Relaxed structures: NaS

Hydrostatic pressure was applied to NaS. The atoms and the lattice relaxed at each pressure.

NaS (P63/mmc), relaxed in PBE (VASP):
{"group": "P6_3/mmc", "cell": {"a": 4.507, "c": 10.279}, "sites": [["Na", "2a", 0, 0, 0], ["Na", "2c", "1/3", "2/3", 0.25], ["S", "4f", "1/3", "2/3", 0.6445]]}

NaS (P63/mmc), at 2 GPa, relaxed in PBE (VASP):
{"group": "P6_3/mmc", "cell": {"a": 4.421, "c": 9.966}, "sites": [["Na", "2a", 0, 0, 0], ["Na", "2c", "1/3", "2/3", 0.25], ["S", "4f", "1/3", "2/3", 0.6415]]}

NaS (P63/mmc), at 4 GPa, relaxed in PBE (VASP):
{"group": "P6_3/mmc", "cell": {"a": 4.356, "c": 9.746}, "sites": [["Na", "2a", 0, 0, 0], ["Na", "2c", "1/3", "2/3", 0.25], ["S", "4f", "1/3", "2/3", 0.6393]]}

NaS (P63/mmc), at 4 GPa, relaxed in optB88-vdW (CP2K):
{"group": "P6_3/mmc", "cell": {"a": 4.351, "c": 9.742}, "sites": [["Na", "2a", 0, 0, 0], ["Na", "2c", "1/3", "2/3", 0.25], ["S", "4f", "1/3", "2/3", 0.6372]]}

NaS (P63/mmc), at 6 GPa, relaxed in PBE (VASP):
{"group": "P6_3/mmc", "cell": {"a": 4.302, "c": 9.574}, "sites": [["Na", "2a", 0, 0, 0], ["Na", "2c", "1/3", "2/3", 0.25], ["S", "4f", "1/3", "2/3", 0.6376]]}

NaS (P63/mmc), at 6 GPa, relaxed in optB88-vdW (CP2K):
{"group": "P6_3/mmc", "cell": {"a": 4.298, "c": 9.587}, "sites": [["Na", "2a", 0, 0, 0], ["Na", "2c", "1/3", "2/3", 0.25], ["S", "4f", "1/3", "2/3", 0.6358]]}
